Relaxed structures: IrNi7Si8

Biaxial strain was applied to IrNi7Si8 in the (001) plane. Positive strain is tensile. Indices refer to the conventional cell of the ordered crystal (Cm). The atoms and the rest of the lattice relaxed, so that the only stress is the imposed one.

IrNi7Si8 (Cm), +1% biaxial strain in the (001) plane, relaxed in PBEsol (VASP):
{"group": "Cm", "cell": {"a": 10.459, "b": 6.72, "c": 5.593, "beta": 90.11}, "sites": [["Ir", "2a", 0.377, 0, 0.6892], ["Ni", "2a", 0.1271, 0, 0.8113], ["Ni", "2a", 0.1301, 0.5, 0.8149], ["Ni", "2a", 0.3809, 0.5, 0.6847], ["Ni", "4b", 0.1202, 0.2535, 0.1891], ["Ni", "4b", 0.3717, 0.2587, 0.3087], ["Si", "2a", 0.2126, 0, 0.4022], ["Si", "2a", 0.2152, 0.5, 0.4197], ["Si", "2a", 0.4644, 0, 0.095], ["Si", "2a", 0.467, 0.5, 0.0794], ["Si", "4b", 0.0371, 0.2482, 0.5814], ["Si", "4b", 0.2838, 0.2589, 0.9227]]}

IrNi7Si8 (Cm), +2% biaxial strain in the (001) plane, relaxed in PBEsol (VASP):
{"group": "Cm", "cell": {"a": 10.563, "b": 6.787, "c": 5.535, "beta": 90.12}, "sites": [["Ir", "2a", 0.1231, 0.5, 0.3111], ["Ni", "2a", 0.119, 0, 0.3163], ["Ni", "2a", 0.37, 0, 0.1846], ["Ni", "2a", 0.3728, 0.5, 0.1882], ["Ni", "4b", 0.1281, 0.2411, 0.6909], ["Ni", "4b", 0.3797, 0.2468, 0.8117], ["Si", "2a", 0.0332, 0, 0.9194], ["Si", "2a", 0.0353, 0.5, 0.902], ["Si", "2a", 0.2847, 0, 0.5825], ["Si", "2a", 0.2877, 0.5, 0.5989], ["Si", "4b", 0.2162, 0.241, 0.0795], ["Si", "4b", 0.4632, 0.2514, 0.4164]]}

IrNi7Si8 (Cm), +3% biaxial strain in the (001) plane, relaxed in PBEsol (VASP):
{"group": "Cm", "cell": {"a": 10.667, "b": 6.853, "c": 5.473, "beta": 90.14}, "sites": [["Ir", "2a", 0.3767, 0, 0.6888], ["Ni", "2a", 0.1272, 0, 0.8122], ["Ni", "2a", 0.1297, 0.5, 0.8156], ["Ni", "2a", 0.3812, 0.5, 0.683], ["Ni", "4b", 0.1204, 0.253, 0.1871], ["Ni", "4b", 0.3721, 0.2592, 0.3098], ["Si", "2a", 0.212, 0, 0.3997], ["Si", "2a", 0.2155, 0.5, 0.4152], ["Si", "2a", 0.465, 0, 0.1016], ["Si", "2a", 0.4667, 0.5, 0.0823], ["Si", "4b", 0.0367, 0.249, 0.5859], ["Si", "4b", 0.2837, 0.2592, 0.918]]}

IrNi7Si8 (Cm), +3% biaxial strain in the (001) plane, other dimensions held, relaxed in PBEsol (VASP):
{"group": "Cm", "cell": {"a": 10.667, "b": 6.853, "c": 5.649, "beta": 90.1}, "sites": [["Ir", "2a", 0.1238, 0.5, 0.3095], ["Ni", "2a", 0.1202, 0, 0.314], ["Ni", "2a", 0.3701, 0, 0.1865], ["Ni", "2a", 0.3745, 0.5, 0.1907], ["Ni", "4b", 0.1272, 0.2423, 0.6929], ["Ni", "4b", 0.3785, 0.2471, 0.809], ["Si", "2a", 0.0328, 0, 0.9203], ["Si", "2a", 0.034, 0.5, 0.906], ["Si", "2a", 0.2836, 0, 0.5812], ["Si", "2a", 0.2867, 0.5, 0.5957], ["Si", "4b", 0.2168, 0.2422, 0.0783], ["Si", "4b", 0.4646, 0.2506, 0.4179]]}
